Relaxed structures: Sc2InAlN4

One point defect at a time was put into Sc2InAlN4: Sc-on-Al antisite; Al-on-Sc antisite (site 1 of 2); Sc vacancy (site 2 of 2). The perfect cell has 32 atoms. Its lattice was held, and the atoms relaxed.

A neutral Sc-on-Al antisite in Sc2InAlN4 (Cm), 32-atom cell, relaxed in PBE:
32
Lattice="5.2466 -4.7406 0.0266 4.32 1.5802 5.4012 -6.1731 -1.5802 5.348" pbc="T T T"
N 3.735 -3.164 0.631
Sc 2.391 -1.586 1.332
N 0.99 -3.154 2.14
N 0.957 -0.002 2.078
Sc 4.777 -3.151 2.744
Sc -0.488 -1.594 2.728
N 3.317 -1.618 3.335
N 3.266 -4.741 3.389
Al 1.925 -3.187 4.022
Al -3.326 -1.579 4.008
Sc 1.925 -0.004 4.041
N 0.673 -4.75 4.624
N 5.862 -3.09 4.687
N 0.611 -1.653 4.666
In -0.923 -6.317 5.371
In 4.309 -4.739 5.407
In -0.929 -3.167 5.375
In 4.323 -1.578 5.401
N 2.812 -3.155 6.007
N -2.435 -1.58 5.991
N 2.824 -0.004 6.118
Sc 1.471 -4.731 6.706
Sc 1.457 -1.593 6.747
Sc 6.702 -3.152 6.775
N 0.062 -3.167 7.511
N 0.056 0.002 7.492
Sc 3.865 -3.158 8.131
Sc -1.375 -1.578 8.086
N 2.398 -4.695 8.717
N 2.328 -1.588 8.76
Al 1.003 -3.132 9.395
N -0.268 -1.567 9.998

A neutral Al-on-Sc antisite (site 1 of 2) in Sc2InAlN4 (Cm), 32-atom cell, relaxed in PBE:
32
Lattice="5.2466 -4.7406 0.0266 4.32 1.5802 5.4012 -6.1731 -1.5802 5.348" pbc="T T T"
N 3.718 -3.15 0.647
Sc 2.418 -1.553 1.374
N 0.982 -3.16 2.13
N 0.98 0.009 2.118
Sc -0.461 -1.58 2.726
Sc 4.788 -3.123 2.772
N 3.242 -4.75 3.387
N 3.334 -1.488 3.372
Al -3.389 -1.598 3.865
Al 1.89 -3.212 4.037
Al 1.983 0.007 4.011
N 0.678 -4.768 4.63
N 0.675 -1.602 4.62
N 5.898 -3.159 4.658
In -0.939 -3.156 5.384
In 4.314 -1.568 5.397
In -0.939 -0.014 5.37
N 2.809 -3.167 6.031
N 2.807 0.003 6.035
N -2.314 -1.58 6.22
Sc 1.488 -4.767 6.749
Sc 6.703 -3.146 6.729
Sc 1.447 -1.591 6.7
N 0.022 -3.12 7.525
N 0.002 -0.052 7.497
Sc 3.826 -3.195 8.128
Al -1.333 -1.606 8.069
N 2.362 -4.767 8.765
N 2.323 -1.568 8.766
Al 0.974 -3.126 9.395
N -0.308 -1.558 9.914
In -1.855 -0.004 10.74

A neutral Sc vacancy (site 2 of 2) in Sc2InAlN4 (Cm), 32-atom cell, spin-polarized, relaxed in PBE:
31
Lattice="5.2466 -4.7406 0.0266 4.32 1.5802 5.4012 -6.1731 -1.5802 5.348" pbc="T T T"
N 3.725 -3.158 0.667
Sc 2.377 -1.58 1.36
N 0.948 -3.142 2.102
N 0.977 -0.015 2.122
Sc -0.578 -1.622 2.625
Sc 4.748 -3.196 2.771
N 3.248 -4.783 3.373
N 3.266 -1.584 3.379
Al -3.298 -1.614 3.934
Al 1.937 -3.153 4.108
Al 1.949 -0.024 4.062
N 0.693 -1.582 4.501
N 0.666 -4.724 4.646
N 5.895 -3.194 4.671
In -0.902 -6.278 5.345
In -0.834 -3.12 5.44
In 4.243 -1.587 5.408
In -0.82 -0.076 5.405
N 2.877 -3.252 5.949
N -2.398 -1.577 6.044
N 2.865 0.076 5.95
Sc 1.452 -4.681 6.742
Sc 6.656 -3.218 6.745
N -0.012 -3.265 7.573
N -0.024 0.113 7.577
Sc 3.76 -3.103 8.09
Sc -1.295 -1.573 8.067
N 2.328 -4.706 8.753
N 2.363 -1.563 8.88
Al 1.02 -3.095 9.375
N -0.244 -1.575 10
